Relaxed structures: NbS2

The amount of Re in NbS2 was varied, by putting it in place of one Nb atom in cells of 24 and 12 atoms. In each cell the atoms and the lattice relaxed.

NbS2 (P63/mmc), relaxed in vdW-DF2 (VASP):
{"group": "P6_3/mmc", "cell": {"a": 3.444, "c": 12.524}, "sites": [["Nb", "2b", 0, 0, 0.25], ["S", "4f", "1/3", "2/3", 0.1241]]}

Re substituting for Nb in NbS2 (P63/mmc), 12.5% Re, relaxed in r2SCAN+D3(BJ) (VASP):
{"group": "P-6m2", "cell": {"a": 6.609, "c": 11.976}, "sites": [["Nb", "1b", 0, 0, 0.5], ["Nb", "3j", 0.5054, 0.0108, 0], ["Nb", "3k", 0.0105, 0.5053, 0.5], ["Re", "1a", 0, 0, 0], ["S", "2h", "1/3", "2/3", 0.3659], ["S", "2i", "2/3", "1/3", 0.1334], ["S", "6n", 0.1639, 0.3279, 0.1264], ["S", "6n", 0.3352, 0.1676, 0.3714]]}

Re substituting for Nb in NbS2 (P63/mmc), 12.5% Re, relaxed in rev-vdW-DF2 (VASP):
{"group": "P-6m2", "cell": {"a": 6.597, "c": 11.87}, "sites": [["Nb", "1b", 0, 0, 0.5], ["Nb", "3j", 0.505, 0.01, 0], ["Nb", "3k", 0.0004, 0.5002, 0.5], ["Re", "1a", 0, 0, 0], ["S", "2h", "1/3", "2/3", 0.3669], ["S", "2i", "2/3", "1/3", 0.1357], ["S", "6n", 0.164, 0.328, 0.1289], ["S", "6n", 0.3332, 0.1666, 0.3675]]}

Re substituting for Nb in NbS2 (P63/mmc), 12.5% Re, relaxed in vdW-DF2 (VASP):
{"group": "P-6m2", "cell": {"a": 6.834, "c": 12.556}, "sites": [["Nb", "1b", 0, 0, 0.5], ["Nb", "3j", 0.5051, 0.0103, 0], ["Nb", "3k", 0.01, 0.505, 0.5], ["Re", "1a", 0, 0, 0], ["S", "2h", "1/3", "2/3", 0.3701], ["S", "2i", "2/3", "1/3", 0.129], ["S", "6n", 0.1644, 0.3288, 0.1231], ["S", "6n", 0.3352, 0.1676, 0.375]]}

Re substituting for Nb in NbS2 (P63/mmc), 25% Re, relaxed in r2SCAN+D3(BJ) (VASP):
12
Lattice="3.3125 0 0 -1.6562 2.8687 0 0 0 23.4135" pbc="T T T"
S 0 1.912 1.482
Re 0 0 2.927
S 0 1.912 4.371
S 1.656 0.956 7.119
Nb 0 0 8.681
S 1.656 0.956 10.225
S 0 1.912 13.078
Nb 0 0 14.633
S 0 1.912 16.189
S 1.656 0.956 19.042
Nb 0 0 20.586
S 1.656 0.956 22.148

Re substituting for Nb in NbS2 (P63/mmc), 25% Re, relaxed in rev-vdW-DF2 (VASP):
12
Lattice="3.3076 0 0 -1.6538 2.8645 0 0 0 23.1963" pbc="T T T"
S 0 1.91 1.431
Re 0 0 2.9
S 0 1.91 4.368
S 1.654 0.955 7.012
Nb 0 0 8.591
S 1.654 0.955 10.15
S 0 1.91 12.926
Nb 0 0 14.498
S 0 1.91 16.069
S 1.654 0.955 18.846
Nb 0 0 20.405
S 1.654 0.955 21.983

Re substituting for Nb in NbS2 (P63/mmc), 25% Re, relaxed in vdW-DF2 (VASP):
12
Lattice="3.4283 0 0 -1.7142 2.969 0 0 0 24.64" pbc="T T T"
S 0 1.979 1.602
Re 0 0 3.08
S 0 1.979 4.558
S 1.714 0.99 7.558
Nb 0 0 9.148
S 1.714 0.99 10.718
S 0 1.979 13.819
Nb 0 0 15.4
S 0 1.979 16.981
S 1.714 0.99 20.082
Nb 0 0 21.652
S 1.714 0.99 23.242
